Relaxed structures: Mg2SiO4

Hydrostatic pressure was applied to Mg2SiO4. The atoms and the lattice relaxed at each pressure.

Mg2SiO4 (Imma), at 5 GPa, relaxed in r2SCAN (VASP):
{"group": "Imma", "cell": {"a": 5.649, "b": 11.338, "c": 8.141}, "sites": [["Mg", "4b", 0, 0, 0.5], ["Mg", "4e", 0, 0.25, 0.5276], ["Mg", "8g", 0.25, 0.1277, 0.25], ["O", "4e", 0, 0.25, 0.2805], ["O", "4e", 0, 0.25, 0.7805], ["O", "8h", 0, 0.0086, 0.7543], ["O", "16j", 0.2403, 0.1228, 0.9931], ["Si", "8h", 0, 0.1196, 0.8826]]}

Mg2SiO4 (Imma), at 5 GPa, relaxed in PBEsol (VASP):
{"group": "Imma", "cell": {"a": 5.664, "b": 11.364, "c": 8.167}, "sites": [["Mg", "4a", 0, 0, 0], ["Mg", "4e", 0, 0.25, 0.9717], ["Mg", "8g", 0.25, 0.1278, 0.25], ["O", "4e", 0, 0.25, 0.219], ["O", "4e", 0, 0.25, 0.7196], ["O", "8h", 0, 0.0083, 0.7461], ["O", "16j", 0.2408, 0.1229, 0.5065], ["Si", "8h", 0, 0.1194, 0.6173]]}

Mg2SiO4 (Imma), at 10 GPa, relaxed in r2SCAN (VASP):
{"group": "Imma", "cell": {"a": 5.608, "b": 11.257, "c": 8.063}, "sites": [["Mg", "4a", 0, 0, 0], ["Mg", "4e", 0, 0.25, 0.9732], ["Mg", "8g", 0.25, 0.1276, 0.25], ["O", "4e", 0, 0.25, 0.2211], ["O", "4e", 0, 0.25, 0.721], ["O", "8h", 0, 0.008, 0.7462], ["O", "16j", 0.241, 0.123, 0.5067], ["Si", "8h", 0, 0.1196, 0.6178]]}

Mg2SiO4 (Imma), at 10 GPa, relaxed in PBEsol (VASP):
{"group": "Imma", "cell": {"a": 5.621, "b": 11.279, "c": 8.084}, "sites": [["Mg", "4a", 0, 0, 0], ["Mg", "4e", 0, 0.25, 0.9726], ["Mg", "8g", 0.25, 0.1277, 0.25], ["O", "4e", 0, 0.25, 0.2207], ["O", "4e", 0, 0.25, 0.7212], ["O", "8h", 0, 0.0077, 0.7467], ["O", "16j", 0.2415, 0.123, 0.5062], ["Si", "8h", 0, 0.1193, 0.6176]]}

Mg2SiO4 (Imma), at 20 GPa, relaxed in r2SCAN (VASP):
{"group": "Imma", "cell": {"a": 5.536, "b": 11.116, "c": 7.929}, "sites": [["Mg", "4a", 0, 0, 0], ["Mg", "4e", 0, 0.25, 0.9748], ["Mg", "8g", 0.25, 0.1276, 0.25], ["O", "4e", 0, 0.25, 0.224], ["O", "4e", 0, 0.25, 0.7235], ["O", "8h", 0, 0.0069, 0.747], ["O", "16j", 0.2423, 0.1232, 0.5062], ["Si", "8h", 0, 0.1195, 0.6183]]}

Mg2SiO4 (Imma), at 20 GPa, relaxed in PBEsol (VASP):
{"group": "Imma", "cell": {"a": 5.545, "b": 11.133, "c": 7.945}, "sites": [["Mg", "4b", 0, 0, 0.5], ["Mg", "4e", 0, 0.25, 0.5257], ["Mg", "8g", 0.25, 0.1277, 0.25], ["O", "4e", 0, 0.25, 0.2761], ["O", "4e", 0, 0.25, 0.7761], ["O", "8h", 0, 0.0066, 0.7526], ["O", "16j", 0.2429, 0.1232, 0.9942], ["Si", "8h", 0, 0.1193, 0.8818]]}
